BaLaAl4 (F-43m)

This crystal was derived from CaLaAl4 (F-43m) by replacing Ca by Ba.

r2SCAN: meta-GGA DFT (our DFT code), gave the structure
HSE06: hybrid DFT (our DFT code), relaxed for itself

Computing times, on virtual CPUs of a shared AMD EPYC server
Method | k-points | One run
r2SCAN (our DFT code) | 8×8×8 | 26 s on 1 CPU
SCAN (VASP) | 8×8×8 | not given
MS-B86bl (VASP) | 8×8×8 | not given
HSE06 (our DFT code) | 7×7×7 | 44 s on 4 CPUs
One run is the wall time to compute the 6-atom cell from scratch, at fixed geometry with those k-points, plus any analysis of its bands, orbitals and charges, which differs between methods.

The plasma energy is the unscreened one, from the bands' slopes on the Fermi surface, which was sampled on a fine grid of its own, and not on the k-mesh. It is not the plasmon's energy, which is shifted by transitions between bands. Among metals that have been measured, Drude fits to optical data mostly come within 10% of such values for simple and noble metals. They are up to about 40% lower for transition metals and their compounds, and lower still for strongly correlated ones. The resistivity is only the part that phonons cause in a perfect, ordered crystal, by the Boltzmann equation with harmonic phonons and no thermal expansion. In tests, half of 74 compounds measured 1.1 to 2 times r2SCAN's value, or 1.2 to 2.1 times PBEsol's, in part from their defects. A quarter measured more, carbides often several times as much, and a few about a third less than was computed. HSE06 tends to make a metal's bands too wide and its moments too large, so a GGA is often nearer to measurement.

The crystal is cubic (F-43m). Its primitive cell in extended XYZ format, in Å:
6
Lattice="0 4.1443 4.1443 4.1443 0 4.1443 4.1443 4.1443 0" pbc="T T T"
Al 5.175 3.114 5.175
Al 5.175 5.175 3.114
Al 3.114 3.114 3.114
Al 3.114 5.175 5.175
Ba 0 0 0
La 6.216 6.216 6.216

Method | Formation energy (eV/atom) | Volume per atom (Å³) | Resistivity from phonons at 300 K (mean over directions), in μΩ cm | Drude plasma energy (mean over directions), in eV
r2SCAN | −0.372 | 23.73 | 31.4 | 4.20
HSE06 | −0.380 | 23.75 | n/a | n/a

It has no band gap in r2SCAN, and the states at the Fermi level are mainly Al p and La d. It has none in HSE06 either.

At 0 K, r2SCAN finds no imaginary vibration in a supercell of 48 atoms.